Relaxed structures: BiPOS2

Hydrostatic pressure was applied to BiPOS2. The atoms and the lattice relaxed at each pressure.

BiPOS2 (P4/nmm), unstable to distortion according to a learned potential, relaxed in vdW-DF2 (VASP):
{"group": "P4/nmm", "origin": 2, "cell": {"a": 3.901, "c": 13.589}, "sites": [["Bi", "2c", 0.25, 0.25, 0.9004], ["O", "2a", 0.25, 0.75, 0], ["P", "2c", 0.25, 0.25, 0.3633], ["S", "2c", 0.25, 0.25, 0.2081], ["S", "2c", 0.25, 0.25, 0.6131]]}

BiPOS2 (P4/nmm), at 1 GPa, relaxed in r2SCAN+D3(BJ) (VASP):
{"group": "P4/nmm", "origin": 2, "cell": {"a": 3.713, "c": 12.878}, "sites": [["Bi", "2c", 0.25, 0.25, 0.8963], ["O", "2a", 0.25, 0.75, 0], ["P", "2c", 0.25, 0.25, 0.3717], ["S", "2c", 0.25, 0.25, 0.2115], ["S", "2c", 0.25, 0.25, 0.6114]]}

BiPOS2 (P4/nmm), at 1 GPa, relaxed in rev-vdW-DF2 (VASP):
{"group": "P4/nmm", "origin": 2, "cell": {"a": 3.742, "c": 12.831}, "sites": [["Bi", "2c", 0.25, 0.25, 0.8952], ["O", "2a", 0.25, 0.75, 0], ["P", "2c", 0.25, 0.25, 0.3755], ["S", "2c", 0.25, 0.25, 0.2124], ["S", "2c", 0.25, 0.25, 0.6103]]}

BiPOS2 (P4/nmm), at 1 GPa, relaxed in vdW-DF2 (VASP):
{"group": "P4/nmm", "origin": 2, "cell": {"a": 3.884, "c": 13.436}, "sites": [["Bi", "2c", 0.25, 0.25, 0.8992], ["O", "2a", 0.25, 0.75, 0], ["P", "2c", 0.25, 0.25, 0.366], ["S", "2c", 0.25, 0.25, 0.2093], ["S", "2c", 0.25, 0.25, 0.612]]}

BiPOS2 (P4/nmm), at 1 GPa, relaxed in LDA (SIESTA):
{"group": "P4/nmm", "origin": 2, "cell": {"a": 3.708, "c": 12.583}, "sites": [["Bi", "2c", 0.25, 0.25, 0.8924], ["O", "2a", 0.25, 0.75, 0], ["P", "2c", 0.25, 0.25, 0.382], ["S", "2c", 0.25, 0.25, 0.2141], ["S", "2c", 0.25, 0.25, 0.6075]]}

BiPOS2 (P4/nmm), at 2 GPa, relaxed in r2SCAN+D3(BJ) (VASP):
{"group": "P4/nmm", "origin": 2, "cell": {"a": 3.701, "c": 12.785}, "sites": [["Bi", "2c", 0.25, 0.25, 0.8955], ["O", "2a", 0.25, 0.75, 0], ["P", "2c", 0.25, 0.25, 0.3736], ["S", "2c", 0.25, 0.25, 0.2123], ["S", "2c", 0.25, 0.25, 0.6106]]}

BiPOS2 (P4/nmm), at 2 GPa, relaxed in rev-vdW-DF2 (VASP):
{"group": "P4/nmm", "origin": 2, "cell": {"a": 3.729, "c": 12.748}, "sites": [["Bi", "2c", 0.25, 0.25, 0.8945], ["O", "2a", 0.25, 0.75, 0], ["P", "2c", 0.25, 0.25, 0.377], ["S", "2c", 0.25, 0.25, 0.213], ["S", "2c", 0.25, 0.25, 0.6099]]}

BiPOS2 (P4/nmm), at 2 GPa, relaxed in vdW-DF2 (VASP):
{"group": "P4/nmm", "origin": 2, "cell": {"a": 3.869, "c": 13.306}, "sites": [["Bi", "2c", 0.25, 0.25, 0.8981], ["O", "2a", 0.25, 0.75, 0], ["P", "2c", 0.25, 0.25, 0.3682], ["S", "2c", 0.25, 0.25, 0.2102], ["S", "2c", 0.25, 0.25, 0.6116]]}

BiPOS2 (P4/nmm), at 2 GPa, relaxed in LDA (SIESTA):
{"group": "P4/nmm", "origin": 2, "cell": {"a": 3.697, "c": 12.522}, "sites": [["Bi", "2c", 0.25, 0.25, 0.8918], ["O", "2a", 0.25, 0.75, 0], ["P", "2c", 0.25, 0.25, 0.383], ["S", "2c", 0.25, 0.25, 0.2145], ["S", "2c", 0.25, 0.25, 0.6074]]}

BiPOS2 (P4/nmm), at 3 GPa, relaxed in r2SCAN+D3(BJ) (VASP):
{"group": "P4/nmm", "origin": 2, "cell": {"a": 3.69, "c": 12.705}, "sites": [["Bi", "2c", 0.25, 0.25, 0.8948], ["O", "2a", 0.25, 0.75, 0], ["P", "2c", 0.25, 0.25, 0.3751], ["S", "2c", 0.25, 0.25, 0.2129], ["S", "2c", 0.25, 0.25, 0.6099]]}

BiPOS2 (P4/nmm), at 3 GPa, relaxed in rev-vdW-DF2 (VASP):
{"group": "P4/nmm", "origin": 2, "cell": {"a": 3.717, "c": 12.672}, "sites": [["Bi", "2c", 0.25, 0.25, 0.8938], ["O", "2a", 0.25, 0.75, 0], ["P", "2c", 0.25, 0.25, 0.3784], ["S", "2c", 0.25, 0.25, 0.2134], ["S", "2c", 0.25, 0.25, 0.6095]]}

BiPOS2 (P4/nmm), at 3 GPa, relaxed in vdW-DF2 (VASP):
{"group": "P4/nmm", "origin": 2, "cell": {"a": 3.854, "c": 13.197}, "sites": [["Bi", "2c", 0.25, 0.25, 0.8972], ["O", "2a", 0.25, 0.75, 0], ["P", "2c", 0.25, 0.25, 0.3701], ["S", "2c", 0.25, 0.25, 0.2109], ["S", "2c", 0.25, 0.25, 0.6113]]}

BiPOS2 (P4/nmm), at 3 GPa, relaxed in LDA (SIESTA):
{"group": "P4/nmm", "origin": 2, "cell": {"a": 3.686, "c": 12.464}, "sites": [["Bi", "2c", 0.25, 0.25, 0.8913], ["O", "2a", 0.25, 0.75, 0], ["P", "2c", 0.25, 0.25, 0.3839], ["S", "2c", 0.25, 0.25, 0.2147], ["S", "2c", 0.25, 0.25, 0.6073]]}
